Trigonal RbLaSSe from first principles

This crystal was derived from CsLaSSe (R3m) by replacing Cs by Rb.

r2SCAN: meta-GGA DFT (our DFT code), gave the structure
HSE06: hybrid DFT (VASP), relaxed for itself
PBEsol: plane-wave DFT (VASP), relaxed for itself

Computing times, on virtual CPUs of a shared AMD EPYC server
Method | k-points | One run
r2SCAN (our DFT code) | 7×7×7 | 36 s on 1 CPU
PBEsol (VASP) | 7×7×7 | not given
r2SCAN+SOC (our DFT code) | 7×7×7 | 82 s on 1 CPU
r2SCANh (our DFT code) | 4×4×4 | 76 s on 1 CPU
HSE06 (VASP) | 4×4×4 | not given
RPA@r2SCAN (VASP) | n/a | not given
One run is the wall time to compute the 4-atom cell from scratch, at fixed geometry with those k-points, plus any analysis of its bands, orbitals and charges, which differs between methods. Semilocal runs correct the energies, forces and stresses of r2SCANh (our DFT code) and HSE06 (VASP) for a coarse k-mesh, and a single run's time leaves them out. The RPA's time for a cell covers about twenty starts of its program, on the primitive cell and several k-meshes, which count as one run.

The formation energy's elemental references include the S8 molecule. For the thermal conductivity, force constants were fitted to randomly displaced supercells, with k-meshes of their own, for the phonons' Boltzmann equation with three-phonon, four-phonon and isotope scattering. The crystal is perfect, ordered and at its 0 K volume, and conduction and scattering by electrons are left out. With r2SCAN or PBEsol, half of about 90 measured crystals came within a fifth and nine in ten within a factor of 2, not counting the softest and most anharmonic, for which no value is given. A random alloy can conduct several times less than an ordered one, and tens of times less if its masses differ widely. A learned potential lacks long-range dipole forces, and is typically 10 to 25% from DFT. The HSE06 k-mesh is coarse, which can put its gap about 0.05 eV off.

The crystal is trigonal, R3m (No. 160, hexagonal axes), with a = 4.389 Å, c = 23.416 Å. Its sites are S 3a (0, 0, 0.2340); Se 3a (0, 0, 0.7666); Rb 3a (0, 0, 0.9995); La 3a (0, 0, 0.5044).

Property | r2SCAN | HSE06 | PBEsol
Band gap (eV) | 2.76 | 3.21 | 2.27
Formation energy (eV/atom) | −2.148 | −2.046 | −1.843
Volume per atom (Å³) | 32.55 | 32.44 | 31.33
Mean lattice thermal conductivity at 300 K (W/(m K)) | 2.68 | n/a | 2.57
Bulk modulus (GPa) | n/a | n/a | 38

In r2SCAN the gap is indirect; the valence edge is mainly Se p and S p; the conduction edge is mainly La d.

At 0 K, r2SCAN finds no imaginary vibration at the zone centre. The RPA's numerical error is about 5 meV per atom in a crystal with a clear gap and 15 in one without, or at times three times that, so it doesn't resolve smaller differences. In RPA@r2SCAN (VASP), at the r2SCAN geometry, this crystal's formation energy from the elements is −2.095 eV/atom.